Relaxed structures: HfCuAl2

In HfCuAl2, a fraction x of the Hf atoms was replaced by Sc. Every composition used one cell of 12 atoms with 3 of these sites, and the atoms and the lattice relaxed.

HfCuAl2 (C2/m), relaxed in r2SCAN (our DFT code):
{"group": "C2/m", "cell": {"a": 5.666, "b": 5.66, "c": 3.95, "beta": 90.02}, "sites": [["Al", "4f", 0.25, 0.25, 0.5], ["Cu", "2b", 0, 0.5, 0], ["Hf", "2a", 0, 0, 0]]}

HfCuAl2 (C2/m), relaxed in PBEsol (our DFT code):
{"group": "C2/m", "cell": {"a": 5.647, "b": 5.64, "c": 3.931, "beta": 90.02}, "sites": [["Al", "4f", 0.25, 0.25, 0.5], ["Cu", "2b", 0, 0.5, 0], ["Hf", "2a", 0, 0, 0]]}

HfCuAl2 (C2/m), relaxed in optPBE-vdW (VASP):
{"group": "C2/m", "cell": {"a": 5.725, "b": 5.721, "c": 3.988, "beta": 90.05}, "sites": [["Al", "4f", 0.25, 0.25, 0.5], ["Cu", "2b", 0, 0.5, 0], ["Hf", "2a", 0, 0, 0]]}

HfCuAl2 (C2/m), relaxed in r2SCAN+SOC (our DFT code):
{"group": "C2/m", "cell": {"a": 5.664, "b": 5.657, "c": 3.948, "beta": 90.02}, "sites": [["Al", "4f", 0.25, 0.25, 0.5], ["Cu", "2b", 0, 0.5, 0], ["Hf", "2a", 0, 0, 0]]}

HfCuAl2 (C2/m), relaxed in HSE06 (our DFT code):
{"group": "C2/m", "cell": {"a": 5.705, "b": 5.704, "c": 3.961, "beta": 90.07}, "sites": [["Al", "4f", 0.25, 0.25, 0.5], ["Cu", "2b", 0, 0.5, 0], ["Hf", "2a", 0, 0, 0]]}

Hf2ScCu3Al6 (C2/m), relaxed in PBEsol (our DFT code):
{"group": "C2/m", "cell": {"a": 9.69, "b": 5.645, "c": 6.897, "beta": 90.52}, "sites": [["Al", "4e", 0.25, 0.25, 0], ["Al", "8j", 0.0828, 0.2505, 0.3332], ["Cu", "2b", 0, 0.5, 0], ["Cu", "4i", 0.1665, 0, 0.6662], ["Hf", "4i", 0.1679, 0.5, 0.6679], ["Sc", "2a", 0, 0, 0]]}

Hf2ScCu3Al6 (C2/m), relaxed in optPBE-vdW (VASP):
{"group": "C2/m", "cell": {"a": 9.828, "b": 5.726, "c": 6.998, "beta": 90.5}, "sites": [["Al", "4e", 0.25, 0.25, 0], ["Al", "8j", 0.0827, 0.2506, 0.3334], ["Cu", "2b", 0, 0.5, 0], ["Cu", "4i", 0.1662, 0, 0.6665], ["Hf", "4i", 0.1682, 0.5, 0.6681], ["Sc", "2a", 0, 0, 0]]}

Hf2ScCu3Al6 (C2/m), relaxed in r2SCAN+SOC (our DFT code):
{"group": "C2/m", "cell": {"a": 9.74, "b": 5.66, "c": 6.927, "beta": 90.37}, "sites": [["Al", "4e", 0.25, 0.25, 0], ["Al", "8j", 0.0831, 0.2507, 0.3337], ["Cu", "2b", 0, 0.5, 0], ["Cu", "4i", 0.1664, 0, 0.666], ["Hf", "4i", 0.1678, 0.5, 0.6682], ["Sc", "2a", 0, 0, 0]]}

Hf2ScCu3Al6 (C2/m), relaxed in HSE06 (our DFT code):
{"group": "C2/m", "cell": {"a": 9.779, "b": 5.708, "c": 6.974, "beta": 90.66}, "sites": [["Al", "4e", 0.25, 0.25, 0], ["Al", "8j", 0.0828, 0.2512, 0.334], ["Cu", "2b", 0, 0.5, 0], ["Cu", "4i", 0.1659, 0, 0.6667], ["Hf", "4i", 0.1688, 0.5, 0.6686], ["Sc", "2a", 0, 0, 0]]}

HfSc2Cu3Al6 (C2/m), relaxed in PBEsol (our DFT code):
{"group": "C2/m", "cell": {"a": 9.72, "b": 5.643, "c": 6.907, "beta": 90.17}, "sites": [["Al", "4e", 0.25, 0.25, 0], ["Al", "8j", 0.0833, 0.2497, 0.3338], ["Cu", "2b", 0, 0.5, 0], ["Cu", "4i", 0.1658, 0, 0.6671], ["Hf", "2a", 0, 0, 0], ["Sc", "4i", 0.1661, 0.5, 0.6658]]}

HfSc2Cu3Al6 (C2/m), relaxed in optPBE-vdW (VASP):
{"group": "C2/m", "cell": {"a": 9.864, "b": 5.725, "c": 7.006, "beta": 90.11}, "sites": [["Al", "4e", 0.25, 0.25, 0], ["Al", "8j", 0.0833, 0.2495, 0.3337], ["Cu", "2b", 0, 0.5, 0], ["Cu", "4i", 0.1661, 0, 0.6669], ["Hf", "2a", 0, 0, 0], ["Sc", "4i", 0.1658, 0.5, 0.6656]]}

HfSc2Cu3Al6 (C2/m), relaxed in r2SCAN+SOC (our DFT code):
{"group": "C2/m", "cell": {"a": 9.774, "b": 5.663, "c": 6.938, "beta": 90.02}, "sites": [["Al", "4f", 0.25, 0.25, 0.5], ["Al", "8j", 0.0829, 0.2494, 0.1666], ["Cu", "2d", 0, 0.5, 0.5], ["Cu", "4i", 0.1658, 0, 0.8327], ["Hf", "2c", 0, 0, 0.5], ["Sc", "4i", 0.1662, 0.5, 0.8346]]}

ScCuAl2 (C2/m), relaxed in r2SCAN (our DFT code):
{"group": "C2/m", "cell": {"a": 5.658, "b": 5.663, "c": 4.027, "beta": 90.02}, "sites": [["Al", "4f", 0.25, 0.25, 0.5], ["Cu", "2b", 0, 0.5, 0], ["Sc", "2a", 0, 0, 0]]}

ScCuAl2 (C2/m), relaxed in PBEsol (our DFT code):
{"group": "C2/m", "cell": {"a": 5.636, "b": 5.64, "c": 3.995, "beta": 90.02}, "sites": [["Al", "4f", 0.25, 0.25, 0.5], ["Cu", "2b", 0, 0.5, 0], ["Sc", "2a", 0, 0, 0]]}

ScCuAl2 (C2/m), relaxed in optPBE-vdW (VASP):
{"group": "C2/m", "cell": {"a": 5.714, "b": 5.721, "c": 4.061, "beta": 90.02}, "sites": [["Al", "4f", 0.25, 0.25, 0.5], ["Cu", "2b", 0, 0.5, 0], ["Sc", "2a", 0, 0, 0]]}

ScCuAl2 (C2/m), relaxed in r2SCAN+SOC (our DFT code):
{"group": "C2/m", "cell": {"a": 5.658, "b": 5.663, "c": 4.027, "beta": 90.02}, "sites": [["Al", "4f", 0.25, 0.25, 0.5], ["Cu", "2b", 0, 0.5, 0], ["Sc", "2a", 0, 0, 0]]}

ScCuAl2 (started in C2/m), relaxed in HSE06 (our DFT code):
{"group": "Cmmm", "cell": {"a": 5.694, "b": 5.705, "c": 4.051}, "sites": [["Al", "4f", 0.25, 0.25, 0.5], ["Cu", "2b", 0, 0.5, 0], ["Sc", "2a", 0, 0, 0]]}
